Relaxed structures: SrCaBi6

In SrCaBi6, one Bi atom in 24 (next to 8 Bi and 4 Sr) was replaced by Ge, Cd or In. All runs used one cell of 32 atoms, in which the atoms and the lattice relaxed.

SrCaBi6 (P4/mmm), relaxed in r2SCAN:
{"group": "P4/mmm", "cell": {"a": 4.998, "c": 10.086}, "sites": [["Bi", "1c", 0.5, 0.5, 0], ["Bi", "1d", 0.5, 0.5, 0.5], ["Bi", "4i", 0, 0.5, 0.2557], ["Ca", "1b", 0, 0, 0.5], ["Sr", "1a", 0, 0, 0]]}

SrCaBi6 (P4/mmm), relaxed in PBEsol:
{"group": "P4/mmm", "cell": {"a": 4.941, "c": 9.935}, "sites": [["Bi", "1c", 0.5, 0.5, 0], ["Bi", "1d", 0.5, 0.5, 0.5], ["Bi", "4i", 0, 0.5, 0.255], ["Ca", "1b", 0, 0, 0.5], ["Sr", "1a", 0, 0, 0]]}

Ge substituting for Bi (next to 8 Bi and 4 Sr) in SrCaBi6 (P4/mmm), 1 in 24, relaxed in r2SCAN:
{"group": "I4mm", "cell": {"a": 9.879, "c": 20.586}, "sites": [["Bi", "2a", 0, 0, 0.5066], ["Bi", "2a", 0, 0, 0.7434], ["Bi", "2a", 0, 0, 0.9942], ["Bi", "4b", 0, 0.5, 0.0001], ["Bi", "4b", 0, 0.5, 0.2455], ["Bi", "8d", 0, 0.2415, 0.1174], ["Bi", "8d", 0, 0.2465, 0.3764], ["Bi", "8d", 0, 0.2519, 0.8765], ["Bi", "8d", 0, 0.2537, 0.6237], ["Ca", "8c", 0.2463, 0.2463, 0.4992], ["Ge", "2a", 0, 0, 0.2879], ["Sr", "8c", 0.2423, 0.2423, 0.2478]]}

Ge substituting for Bi (next to 8 Bi and 4 Sr) in SrCaBi6 (P4/mmm), 1 in 24, relaxed in PBEsol:
{"group": "I4mm", "cell": {"a": 9.818, "c": 19.932}, "sites": [["Bi", "2a", 0, 0, 0.5029], ["Bi", "2a", 0, 0, 0.747], ["Bi", "2a", 0, 0, 0.9962], ["Bi", "4b", 0, 0.5, 0.2483], ["Bi", "4b", 0, 0.5, 0.4993], ["Bi", "8d", 0, 0.2428, 0.1216], ["Bi", "8d", 0, 0.2447, 0.3755], ["Bi", "8d", 0, 0.2518, 0.8762], ["Bi", "8d", 0, 0.2529, 0.6228], ["Ca", "8c", 0.249, 0.249, 0.4994], ["Ge", "2a", 0, 0, 0.2688], ["Sr", "8c", 0.2445, 0.2445, 0.2488]]}

Cd substituting for Bi (next to 8 Bi and 4 Sr) in SrCaBi6 (P4/mmm), 1 in 24, relaxed in r2SCAN:
{"group": "I4/mmm", "cell": {"a": 9.948, "c": 20.251}, "sites": [["Bi", "2a", 0, 0, 0], ["Bi", "4c", 0, 0.5, 0], ["Bi", "4d", 0, 0.5, 0.25], ["Bi", "4e", 0, 0, 0.2475], ["Bi", "16n", 0, 0.2444, 0.3761], ["Bi", "16n", 0, 0.2514, 0.1299], ["Ca", "8f", 0.25, 0.25, 0.25], ["Cd", "2b", 0, 0, 0.5], ["Sr", "8h", 0.2445, 0.2445, 0]]}

Cd substituting for Bi (next to 8 Bi and 4 Sr) in SrCaBi6 (P4/mmm), 1 in 24, relaxed in PBEsol:
{"group": "I4/mmm", "cell": {"a": 9.818, "c": 20.004}, "sites": [["Bi", "2a", 0, 0, 0], ["Bi", "4c", 0, 0.5, 0], ["Bi", "4d", 0, 0.5, 0.25], ["Bi", "4e", 0, 0, 0.2491], ["Bi", "16n", 0, 0.2459, 0.3752], ["Bi", "16n", 0, 0.2507, 0.1287], ["Ca", "8f", 0.25, 0.25, 0.25], ["Cd", "2b", 0, 0, 0.5], ["Sr", "8h", 0.2467, 0.2467, 0]]}

In substituting for Bi (next to 8 Bi and 4 Sr) in SrCaBi6 (P4/mmm), 1 in 24, relaxed in r2SCAN:
{"group": "I4/mmm", "cell": {"a": 9.955, "c": 20.259}, "sites": [["Bi", "2b", 0, 0, 0.5], ["Bi", "4c", 0, 0.5, 0], ["Bi", "4d", 0, 0.5, 0.25], ["Bi", "4e", 0, 0, 0.2528], ["Bi", "16n", 0, 0.2458, 0.1257], ["Bi", "16n", 0, 0.2506, 0.3707], ["Ca", "8f", 0.25, 0.25, 0.25], ["In", "2a", 0, 0, 0], ["Sr", "8h", 0.2462, 0.2462, 0.5]]}

In substituting for Bi (next to 8 Bi and 4 Sr) in SrCaBi6 (P4/mmm), 1 in 24, relaxed in PBEsol:
{"group": "I4/mmm", "cell": {"a": 9.832, "c": 19.993}, "sites": [["Bi", "2a", 0, 0, 0], ["Bi", "4c", 0, 0.5, 0], ["Bi", "4d", 0, 0.5, 0.25], ["Bi", "4e", 0, 0, 0.2492], ["Bi", "16n", 0, 0.247, 0.374], ["Bi", "16n", 0, 0.2502, 0.1283], ["Ca", "8f", 0.25, 0.25, 0.25], ["In", "2b", 0, 0, 0.5], ["Sr", "8h", 0.2477, 0.2477, 0]]}
